Relaxed structures: Cr3Rh

Biaxial strain was applied to Cr3Rh in the (001) plane. Positive strain is tensile. The atoms and the rest of the lattice relaxed, so that the only stress is the imposed one.

Cr3Rh (Pm-3n), relaxed in r2SCAN+SOC (our DFT code):
{"group": "Pm-3n", "cell": {"a": 4.593}, "sites": [["Cr", "6c", 0, 0.5, 0.25], ["Rh", "2a", 0, 0, 0]]}

Cr3Rh (Pm-3n), relaxed in r2SCAN-L (VASP):
{"group": "Pm-3n", "cell": {"a": 4.598}, "sites": [["Cr", "6c", 0, 0.5, 0.25], ["Rh", "2a", 0, 0, 0]]}

Cr3Rh (Pm-3n), relaxed in HISS (our DFT code):
{"group": "Pm-3n", "cell": {"a": 4.566}, "sites": [["Cr", "6c", 0, 0.5, 0.25], ["Rh", "2a", 0, 0, 0]]}

Cr3Rh (Pm-3n), -1% biaxial strain in the (001) plane, relaxed in r2SCAN (our DFT code):
{"group": "P4_2/mmc", "cell": {"a": 4.547, "c": 4.627}, "sites": [["Cr", "2e", 0, 0, 0.25], ["Cr", "4k", 0.2473, 0.5, 0.5], ["Rh", "2c", 0, 0.5, 0]]}

Cr3Rh (Pm-3n), -1% biaxial strain in the (001) plane, relaxed in PBEsol (our DFT code):
{"group": "P4_2/mmc", "cell": {"a": 4.527, "c": 4.608}, "sites": [["Cr", "2e", 0, 0, 0.25], ["Cr", "4k", 0.2476, 0.5, 0.5], ["Rh", "2c", 0, 0.5, 0]]}

Cr3Rh (Pm-3n), -1% biaxial strain in the (001) plane, relaxed in r2SCAN+SOC (our DFT code):
{"group": "P4_2/mmc", "cell": {"a": 4.547, "c": 4.628}, "sites": [["Cr", "2e", 0, 0, 0.25], ["Cr", "4k", 0.2472, 0.5, 0.5], ["Rh", "2c", 0, 0.5, 0]]}

Cr3Rh (Pm-3n), -1% biaxial strain in the (001) plane, relaxed in r2SCAN-L (VASP):
{"group": "P4_2/mmc", "cell": {"a": 4.553, "c": 4.637}, "sites": [["Cr", "2e", 0, 0, 0.25], ["Cr", "4k", 0.2467, 0.5, 0.5], ["Rh", "2c", 0, 0.5, 0]]}

Cr3Rh (Pm-3n), -1% biaxial strain in the (001) plane, relaxed in HSE06 (our DFT code):
{"group": "P4_2/mmc", "cell": {"a": 4.521, "c": 4.594}, "sites": [["Cr", "2e", 0, 0, 0.25], ["Cr", "4k", 0.2477, 0.5, 0.5], ["Rh", "2c", 0, 0.5, 0]]}

Cr3Rh (Pm-3n), -1% biaxial strain in the (001) plane, relaxed in HISS (our DFT code):
{"group": "P4_2/mmc", "cell": {"a": 4.521, "c": 4.588}, "sites": [["Cr", "2e", 0, 0, 0.25], ["Cr", "4k", 0.2498, 0.5, 0.5], ["Rh", "2c", 0, 0.5, 0]]}

Cr3Rh (Pm-3n), -0.5% biaxial strain in the (001) plane, relaxed in r2SCAN (our DFT code):
{"group": "P4_2/mmc", "cell": {"a": 4.57, "c": 4.61}, "sites": [["Cr", "2e", 0, 0, 0.25], ["Cr", "4k", 0.2487, 0.5, 0.5], ["Rh", "2c", 0, 0.5, 0]]}

Cr3Rh (Pm-3n), -0.5% biaxial strain in the (001) plane, relaxed in PBEsol (our DFT code):
{"group": "P4_2/mmc", "cell": {"a": 4.55, "c": 4.59}, "sites": [["Cr", "2e", 0, 0, 0.25], ["Cr", "4k", 0.2488, 0.5, 0.5], ["Rh", "2c", 0, 0.5, 0]]}

Cr3Rh (Pm-3n), -0.5% biaxial strain in the (001) plane, relaxed in r2SCAN+SOC (our DFT code):
{"group": "P4_2/mmc", "cell": {"a": 4.57, "c": 4.61}, "sites": [["Cr", "2e", 0, 0, 0.25], ["Cr", "4k", 0.2486, 0.5, 0.5], ["Rh", "2c", 0, 0.5, 0]]}

Cr3Rh (Pm-3n), -0.5% biaxial strain in the (001) plane, relaxed in r2SCAN-L (VASP):
{"group": "P4_2/mmc", "cell": {"a": 4.576, "c": 4.617}, "sites": [["Cr", "2e", 0, 0, 0.25], ["Cr", "4k", 0.2483, 0.5, 0.5], ["Rh", "2c", 0, 0.5, 0]]}

Cr3Rh (Pm-3n), -0.5% biaxial strain in the (001) plane, relaxed in HSE06 (our DFT code):
{"group": "P4_2/mmc", "cell": {"a": 4.544, "c": 4.581}, "sites": [["Cr", "2e", 0, 0, 0.25], ["Cr", "4k", 0.2488, 0.5, 0.5], ["Rh", "2c", 0, 0.5, 0]]}

Cr3Rh (Pm-3n), -0.5% biaxial strain in the (001) plane, relaxed in HISS (our DFT code):
{"group": "P4_2/mmc", "cell": {"a": 4.543, "c": 4.577}, "sites": [["Cr", "2e", 0, 0, 0.25], ["Cr", "4k", 0.25, 0.5, 0.5], ["Rh", "2c", 0, 0.5, 0]]}

Cr3Rh (Pm-3n), +0.5% biaxial strain in the (001) plane, relaxed in r2SCAN (our DFT code):
{"group": "P4_2/mmc", "cell": {"a": 4.616, "c": 4.577}, "sites": [["Cr", "2e", 0, 0, 0.25], ["Cr", "4k", 0.2514, 0.5, 0.5], ["Rh", "2c", 0, 0.5, 0]]}

Cr3Rh (Pm-3n), +0.5% biaxial strain in the (001) plane, relaxed in PBEsol (our DFT code):
{"group": "P4_2/mmc", "cell": {"a": 4.596, "c": 4.556}, "sites": [["Cr", "2e", 0, 0, 0.25], ["Cr", "4k", 0.2512, 0.5, 0.5], ["Rh", "2c", 0, 0.5, 0]]}

Cr3Rh (Pm-3n), +0.5% biaxial strain in the (001) plane, relaxed in r2SCAN+SOC (our DFT code):
{"group": "P4_2/mmc", "cell": {"a": 4.616, "c": 4.576}, "sites": [["Cr", "2e", 0, 0, 0.25], ["Cr", "4k", 0.2515, 0.5, 0.5], ["Rh", "2c", 0, 0.5, 0]]}

Cr3Rh (Pm-3n), +0.5% biaxial strain in the (001) plane, relaxed in r2SCAN-L (VASP):
{"group": "P4_2/mmc", "cell": {"a": 4.622, "c": 4.58}, "sites": [["Cr", "2e", 0, 0, 0.25], ["Cr", "4k", 0.2517, 0.5, 0.5], ["Rh", "2c", 0, 0.5, 0]]}

Cr3Rh (Pm-3n), +0.5% biaxial strain in the (001) plane, relaxed in HSE06 (our DFT code):
{"group": "P4_2/mmc", "cell": {"a": 4.59, "c": 4.554}, "sites": [["Cr", "2e", 0, 0, 0.25], ["Cr", "4k", 0.2513, 0.5, 0.5], ["Rh", "2c", 0, 0.5, 0]]}

Cr3Rh (Pm-3n), +0.5% biaxial strain in the (001) plane, relaxed in HISS (our DFT code):
{"group": "P4_2/mmc", "cell": {"a": 4.589, "c": 4.557}, "sites": [["Cr", "2e", 0, 0, 0.25], ["Cr", "4k", 0.2501, 0.5, 0.5], ["Rh", "2c", 0, 0.5, 0]]}

Cr3Rh (Pm-3n), +1% biaxial strain in the (001) plane, relaxed in r2SCAN (our DFT code):
{"group": "P4_2/mmc", "cell": {"a": 4.639, "c": 4.561}, "sites": [["Cr", "2e", 0, 0, 0.25], ["Cr", "4k", 0.2532, 0.5, 0.5], ["Rh", "2c", 0, 0.5, 0]]}

Cr3Rh (Pm-3n), +1% biaxial strain in the (001) plane, relaxed in PBEsol (our DFT code):
{"group": "P4_2/mmc", "cell": {"a": 4.619, "c": 4.539}, "sites": [["Cr", "2e", 0, 0, 0.25], ["Cr", "4k", 0.2525, 0.5, 0.5], ["Rh", "2c", 0, 0.5, 0]]}

Cr3Rh (Pm-3n), +1% biaxial strain in the (001) plane, relaxed in r2SCAN+SOC (our DFT code):
{"group": "P4_2/mmc", "cell": {"a": 4.639, "c": 4.56}, "sites": [["Cr", "2e", 0, 0, 0.25], ["Cr", "4k", 0.2533, 0.5, 0.5], ["Rh", "2c", 0, 0.5, 0]]}

Cr3Rh (Pm-3n), +1% biaxial strain in the (001) plane, relaxed in r2SCAN-L (VASP):
{"group": "P4_2/mmc", "cell": {"a": 4.645, "c": 4.562}, "sites": [["Cr", "2e", 0, 0, 0.25], ["Cr", "4k", 0.2539, 0.5, 0.5], ["Rh", "2c", 0, 0.5, 0]]}

Cr3Rh (Pm-3n), +1% biaxial strain in the (001) plane, relaxed in HSE06 (our DFT code):
{"group": "P4_2/mmc", "cell": {"a": 4.613, "c": 4.541}, "sites": [["Cr", "2e", 0, 0, 0.25], ["Cr", "4k", 0.2526, 0.5, 0.5], ["Rh", "2c", 0, 0.5, 0]]}

Cr3Rh (Pm-3n), +1% biaxial strain in the (001) plane, relaxed in HISS (our DFT code):
{"group": "P4_2/mmc", "cell": {"a": 4.612, "c": 4.548}, "sites": [["Cr", "2e", 0, 0, 0.25], ["Cr", "4k", 0.2501, 0.5, 0.5], ["Rh", "2c", 0, 0.5, 0]]}

Cr3Rh (Pm-3n), +1% biaxial strain in the (001) plane, other dimensions held, relaxed in r2SCAN (our DFT code):
{"group": "P4_2/mmc", "cell": {"a": 4.639, "c": 4.593}, "sites": [["Cr", "2e", 0, 0, 0.25], ["Cr", "4k", 0.2518, 0.5, 0.5], ["Rh", "2c", 0, 0.5, 0]]}

Cr3Rh (Pm-3n), +1% biaxial strain in the (001) plane, other dimensions held, relaxed in PBEsol (our DFT code):
{"group": "P4_2/mmc", "cell": {"a": 4.619, "c": 4.573}, "sites": [["Cr", "2e", 0, 0, 0.25], ["Cr", "4k", 0.2515, 0.5, 0.5], ["Rh", "2c", 0, 0.5, 0]]}

Cr3Rh (Pm-3n), +1% biaxial strain in the (001) plane, other dimensions held, relaxed in r2SCAN+SOC (our DFT code):
{"group": "P4_2/mmc", "cell": {"a": 4.639, "c": 4.593}, "sites": [["Cr", "2e", 0, 0, 0.25], ["Cr", "4k", 0.252, 0.5, 0.5], ["Rh", "2c", 0, 0.5, 0]]}

Cr3Rh (Pm-3n), +1% biaxial strain in the (001) plane, other dimensions held, relaxed in r2SCAN-L (VASP):
{"group": "P4_2/mmc", "cell": {"a": 4.645, "c": 4.599}, "sites": [["Cr", "2e", 0, 0, 0.25], ["Cr", "4k", 0.2522, 0.5, 0.5], ["Rh", "2c", 0, 0.5, 0]]}

Cr3Rh (Pm-3n), +1% biaxial strain in the (001) plane, other dimensions held, relaxed in HSE06 (our DFT code):
{"group": "P4_2/mmc", "cell": {"a": 4.613, "c": 4.567}, "sites": [["Cr", "2e", 0, 0, 0.25], ["Cr", "4k", 0.2518, 0.5, 0.5], ["Rh", "2c", 0, 0.5, 0]]}

Cr3Rh (Pm-3n), +1% biaxial strain in the (001) plane, other dimensions held, relaxed in HISS (our DFT code):
{"group": "P4_2/mmc", "cell": {"a": 4.612, "c": 4.566}, "sites": [["Cr", "2e", 0, 0, 0.25], ["Cr", "4k", 0.25, 0.5, 0.5], ["Rh", "2c", 0, 0.5, 0]]}
